Relaxed structures: Zr2VN3

A uniaxial stress strained Zr2VN3 along [100]. Positive strain is tensile. Indices refer to the conventional cell of the ordered crystal (Immm). On the cubic axes of the simpler crystal in which V and Zr aren't told apart, [100] is of the type <110>. The atoms and the rest of the lattice relaxed, so that the only stress is the imposed one.

Zr2VN3 (Immm), -0.5% uniaxial strain along [100], spin-polarized, relaxed in PBEsol (VASP):
{"group": "Immm", "cell": {"a": 3.112, "b": 4.466, "c": 9.359}, "sites": [["N", "2a", 0, 0, 0], ["N", "4i", 0, 0, 0.3407], ["V", "2d", 0, 0.5, 0], ["Zr", "4j", 0, 0.5, 0.3358]]}

Zr2VN3 (Immm), +0.5% uniaxial strain along [100], spin-polarized, relaxed in PBEsol (VASP):
{"group": "Immm", "cell": {"a": 3.144, "b": 4.463, "c": 9.316}, "sites": [["N", "2a", 0, 0, 0], ["N", "4i", 0, 0, 0.3403], ["V", "2d", 0, 0.5, 0], ["Zr", "4j", 0, 0.5, 0.3356]]}

Zr2VN3 (Immm), +1% uniaxial strain along [100], spin-polarized, relaxed in PBEsol (VASP):
{"group": "Immm", "cell": {"a": 3.159, "b": 4.46, "c": 9.296}, "sites": [["N", "2a", 0, 0, 0], ["N", "4i", 0, 0, 0.3402], ["V", "2d", 0, 0.5, 0], ["Zr", "4j", 0, 0.5, 0.3355]]}

Zr2VN3 (Immm), +1% uniaxial strain along [100], other dimensions held, spin-polarized, relaxed in PBEsol (VASP):
{"group": "Immm", "cell": {"a": 3.159, "b": 4.465, "c": 9.337}, "sites": [["N", "2a", 0, 0, 0], ["N", "4i", 0, 0, 0.34], ["V", "2d", 0, 0.5, 0], ["Zr", "4j", 0, 0.5, 0.3358]]}
